Zr3Co2PdAl3 (P-62m)

The starting structure is a calculated one from the Open Quantum Materials Database.

Our DFT code relaxed the cell in r2SCAN, with our DFT code's soft PAW datasets, plane waves to 500 eV, Gaussian smearing of 0.1 eV. That geometry also served for the hybrid HSE06 (our DFT code). A copy was also relaxed with PBEsol (our DFT code) and the machine-learned potential MACE-MPA-0.

Computing times, on virtual CPUs of a shared AMD EPYC server
Method | k-points | One run
r2SCAN (our DFT code) | 5×5×9 | 54 s on 1 CPU
r2SCAN (VASP) | 5×5×9 | not given
PBEsol (our DFT code) | 5×5×9 | 31 s on 1 CPU
OFR2 (VASP) | 5×5×9 | not given
r2SCAN+rVV10 (our DFT code) | 5×5×9 | 39 s on 1 CPU
HSE06 (our DFT code) | 5×5×9 | 1.7 min on 4 CPUs
MACE-MPA-0 | n/a | under 1 s on 1 CPU
One run is the wall time to compute the 9-atom cell from scratch, at fixed geometry with those k-points, plus any analysis of its bands, orbitals and charges, which differs between methods.

The properties listed below are for a state with no moment on Co. HSE06 tends to make a metal's bands too wide and its moments too large, so a GGA is often nearer to measurement. The density of states is a broadened average over interpolated bands, and can be 20% or more from the value at the Fermi level itself.

Property | r2SCAN | HSE06 | PBEsol | MACE-MPA-0
Formation energy (eV/atom) | −0.617 | n/a | −0.657 | −0.617
Volume per atom (Å³) | 16.29 | n/a | 16.00 | 16.43
Bulk modulus (GPa) | n/a | n/a | 153 | 138
Density of states at E_F (states/eV per atom) | 0.51 | 0.40 | 0.55 | n/a
Shear modulus (GPa) | n/a | n/a | 64 | 48
Debye temperature from elasticity (K) | n/a | n/a | 409 | 357
Highest phonon at Γ (cm⁻¹) | n/a | n/a | 361 | 314

It has no band gap in r2SCAN, and the states at the Fermi level are mainly Co d and Zr d. It has none in HSE06 either. The force field EAM has no result, as it relaxes the parent to another structure.

At 0 K, PBEsol finds no imaginary vibration at the zone centre, though MACE-MPA-0 finds it unstable, with imaginary vibration in a supercell of 18 atoms (down to 44i cm⁻¹).

{"space_group": "P-62m (No. 189)", "abc_angstrom": [6.98, 6.98, 3.475], "angles": [90, 90, 120], "sites": [["Al", "3g", 0, 0.7383, 0.5], ["Co", "2d", 0.3333, 0.6667, 0.5], ["Zr", "3f", 0, 0.4161, 0], ["Pd", "1a", 0, 0, 0]]}